Relaxed structures: SnPd15Te16

A second Sn atom was put on Pd sites at different distances from the first, in Sn-doped PdTe. All runs used one cell of 32 atoms, in which the atoms and the lattice relaxed.

SnPd15Te16 (P-3m1), relaxed in r2SCAN:
{"group": "P-3m1", "cell": {"a": 8.46, "c": 11.497}, "sites": [["Pd", "1b", 0, 0, 0.5], ["Pd", "2c", 0, 0, 0.2489], ["Pd", "3e", 0, 0.5, 0], ["Pd", "3f", 0, 0.5, 0.5], ["Pd", "6i", 0.0043, 0.5021, 0.7473], ["Sn", "1a", 0, 0, 0], ["Te", "2d", "1/3", "2/3", 0.3872], ["Te", "2d", "1/3", "2/3", 0.8763], ["Te", "6i", 0.1668, 0.3335, 0.6249], ["Te", "6i", 0.1757, 0.3515, 0.1336]]}

SnPd15Te16 (P-3m1), relaxed in PBEsol:
{"group": "P-3m1", "cell": {"a": 8.419, "c": 11.223}, "sites": [["Pd", "1b", 0, 0, 0.5], ["Pd", "2c", 0, 0, 0.2472], ["Pd", "3e", 0, 0.5, 0], ["Pd", "3f", 0, 0.5, 0.5], ["Pd", "6i", 0.0041, 0.5021, 0.7475], ["Sn", "1a", 0, 0, 0], ["Te", "2d", "1/3", "2/3", 0.3866], ["Te", "2d", "1/3", "2/3", 0.8759], ["Te", "6i", 0.1665, 0.3331, 0.6249], ["Te", "6i", 0.1765, 0.353, 0.134]]}

SnPd7Te8 (P3m1), close pair, relaxed in r2SCAN:
{"group": "P3m1", "cell": {"a": 8.478, "c": 11.751}, "sites": [["Pd", "1a", 0, 0, 0.2529], ["Pd", "1a", 0, 0, 0.4974], ["Pd", "3d", 0.002, 0.501, 0.7469], ["Pd", "3d", 0.0021, 0.5011, 0.003], ["Pd", "3d", 0.5029, 0.0057, 0.4962], ["Pd", "3d", 0.5029, 0.0059, 0.2538], ["Sn", "1a", 0, 0, 0.0163], ["Sn", "1a", 0, 0, 0.7339], ["Te", "1b", "1/3", "2/3", 0.3751], ["Te", "1b", "1/3", "2/3", 0.8749], ["Te", "1c", "2/3", "1/3", 0.1316], ["Te", "1c", "2/3", "1/3", 0.6182], ["Te", "3d", 0.1783, 0.3566, 0.6151], ["Te", "3d", 0.1783, 0.3567, 0.1349], ["Te", "3d", 0.3361, 0.1681, 0.375], ["Te", "3d", 0.3583, 0.1791, 0.875]]}

SnPd7Te8 (P3m1), close pair, relaxed in PBEsol:
{"group": "P3m1", "cell": {"a": 8.45, "c": 11.428}, "sites": [["Pd", "1a", 0, 0, 0.2517], ["Pd", "1a", 0, 0, 0.4984], ["Pd", "3d", 0.0018, 0.5009, 0.7474], ["Pd", "3d", 0.0018, 0.5009, 0.0026], ["Pd", "3d", 0.5026, 0.0051, 0.4968], ["Pd", "3d", 0.5026, 0.0052, 0.2532], ["Sn", "1a", 0, 0, 0.0133], ["Sn", "1a", 0, 0, 0.7368], ["Te", "1b", "1/3", "2/3", 0.375], ["Te", "1b", "1/3", "2/3", 0.875], ["Te", "1c", "2/3", "1/3", 0.1316], ["Te", "1c", "2/3", "1/3", 0.6183], ["Te", "3d", 0.1787, 0.3575, 0.6144], ["Te", "3d", 0.1787, 0.3575, 0.1356], ["Te", "3d", 0.3354, 0.1677, 0.375], ["Te", "3d", 0.3626, 0.1813, 0.875]]}

SnPd7Te8 (P2/m), middle pair, relaxed in r2SCAN:
{"group": "P2/m", "cell": {"a": 7.393, "b": 4.155, "c": 11.945, "beta": 91.28}, "sites": [["Pd", "1c", 0, 0, 0.5], ["Pd", "1e", 0.5, 0.5, 0], ["Pd", "1h", 0.5, 0.5, 0.5], ["Pd", "2m", 0.0047, 0, 0.2613], ["Pd", "2n", 0.499, 0.5, 0.2594], ["Sn", "1a", 0, 0, 0], ["Te", "2m", 0.3368, 0, 0.6123], ["Te", "2m", 0.3548, 0, 0.1301], ["Te", "2n", 0.1703, 0.5, 0.3746], ["Te", "2n", 0.1763, 0.5, 0.8481]]}

SnPd7Te8 (P2/m), middle pair, relaxed in PBEsol:
{"group": "P2/m", "cell": {"a": 7.4, "b": 4.176, "c": 11.462, "beta": 91.74}, "sites": [["Pd", "1c", 0, 0, 0.5], ["Pd", "1e", 0.5, 0.5, 0], ["Pd", "1h", 0.5, 0.5, 0.5], ["Pd", "2m", 0.0008, 0, 0.7447], ["Pd", "2n", 0.4948, 0.5, 0.2571], ["Sn", "1a", 0, 0, 0], ["Te", "2m", 0.3369, 0, 0.6121], ["Te", "2m", 0.3534, 0, 0.1317], ["Te", "2n", 0.1672, 0.5, 0.3733], ["Te", "2n", 0.1853, 0.5, 0.8497]]}

SnPd7Te8 (Cm), far pair, relaxed in r2SCAN:
{"group": "Cm", "cell": {"a": 14.614, "b": 8.554, "c": 11.724, "beta": 90.0}, "sites": [["Pd", "2a", 0.4975, 0, 0.7419], ["Pd", "2a", 0.4975, 0.5, 0.5082], ["Pd", "2a", 0.4993, 0, 0.4982], ["Pd", "2a", 0.4993, 0.5, 0.7518], ["Pd", "2a", 0.4996, 0, 0.9907], ["Pd", "2a", 0.4997, 0.5, 0.2594], ["Pd", "4b", 0.2484, 0.2518, 0.253], ["Pd", "4b", 0.2485, 0.2483, 0.9969], ["Pd", "4b", 0.2521, 0.2459, 0.7473], ["Pd", "4b", 0.2521, 0.2542, 0.5027], ["Sn", "2a", 0.0044, 0.5, 0.2565], ["Sn", "2a", 0.0045, 0, 0.9935], ["Te", "2a", 0.1671, 0.5, 0.6085], ["Te", "2a", 0.1672, 0, 0.6414], ["Te", "2a", 0.1711, 0, 0.1407], ["Te", "2a", 0.1711, 0.5, 0.1092], ["Te", "2a", 0.3267, 0, 0.3957], ["Te", "2a", 0.3267, 0.5, 0.8542], ["Te", "2a", 0.3312, 0, 0.8802], ["Te", "2a", 0.3312, 0.5, 0.3698], ["Te", "4b", 0.0886, 0.2327, 0.3883], ["Te", "4b", 0.0886, 0.2674, 0.8617], ["Te", "4b", 0.4086, 0.25, 0.125], ["Te", "4b", 0.4159, 0.25, 0.625]]}

SnPd7Te8 (Cm), far pair, relaxed in PBEsol:
{"group": "Cm", "cell": {"a": 14.682, "b": 8.519, "c": 11.305, "beta": 90.0}, "sites": [["Pd", "2a", 0.4967, 0, 0.7431], ["Pd", "2a", 0.4968, 0.5, 0.507], ["Pd", "2a", 0.499, 0, 0.4945], ["Pd", "2a", 0.499, 0.5, 0.7555], ["Pd", "2a", 0.4993, 0, 0.9977], ["Pd", "2a", 0.4993, 0.5, 0.2523], ["Pd", "4b", 0.2489, 0.2528, 0.2528], ["Pd", "4b", 0.2489, 0.2472, 0.9971], ["Pd", "4b", 0.2511, 0.2474, 0.7478], ["Pd", "4b", 0.2511, 0.2526, 0.5022], ["Sn", "2a", 0.0059, 0.5, 0.2527], ["Sn", "2a", 0.0059, 0, 0.9973], ["Te", "2a", 0.1661, 0, 0.6396], ["Te", "2a", 0.1662, 0.5, 0.6104], ["Te", "2a", 0.1756, 0, 0.1367], ["Te", "2a", 0.1757, 0.5, 0.1133], ["Te", "2a", 0.3257, 0.5, 0.8563], ["Te", "2a", 0.3258, 0, 0.3937], ["Te", "2a", 0.3321, 0, 0.8756], ["Te", "2a", 0.3321, 0.5, 0.3744], ["Te", "4b", 0.0884, 0.2306, 0.3875], ["Te", "4b", 0.0885, 0.2694, 0.8625], ["Te", "4b", 0.4069, 0.25, 0.125], ["Te", "4b", 0.4155, 0.25, 0.625]]}
